Relaxed structures: TeO3

Shear strain was applied to TeO3 between [0001] and [11-20]. The strain is the decrease of the right angle between them, in hundredths of a radian. Only the atoms relaxed in the strained cells.

TeO3 (R-3c), +1.12% shear strain between [0001] and [11-20], relaxed in PBEsol:
{"group": "P-1", "cell": {"a": 4.965, "b": 4.965, "c": 5.208, "alpha": 89.73, "beta": 61.84, "gamma": 60.0}, "sites": [["O", "2i", 0.1389, 0.6097, 0.7523], ["O", "2i", 0.1416, 0.7508, 0.2512], ["O", "2i", 0.4996, 0.1113, 0.2511], ["Te", "1a", 0, 0, 0], ["Te", "1g", 0, 0.5, 0.5]]}

TeO3 (R-3c), +2.25% shear strain between [0001] and [11-20], relaxed in PBEsol:
{"group": "P-1", "cell": {"a": 4.965, "b": 4.965, "c": 5.185, "alpha": 89.46, "beta": 62.01, "gamma": 60.0}, "sites": [["O", "2i", 0.137, 0.61, 0.7546], ["O", "2i", 0.1425, 0.7515, 0.2524], ["O", "2i", 0.4992, 0.1132, 0.2522], ["Te", "1a", 0, 0, 0], ["Te", "1g", 0, 0.5, 0.5]]}

TeO3 (R-3c), +3.38% shear strain between [0001] and [11-20], relaxed in PBEsol:
{"group": "P-1", "cell": {"a": 4.965, "b": 4.965, "c": 5.162, "alpha": 62.18, "beta": 89.18, "gamma": 60.01}, "sites": [["O", "2i", 0.1151, 0.4989, 0.2532], ["O", "2i", 0.2477, 0.8566, 0.7463], ["O", "2i", 0.3897, 0.8647, 0.2432], ["Te", "1a", 0, 0, 0], ["Te", "1f", 0.5, 0, 0.5]]}
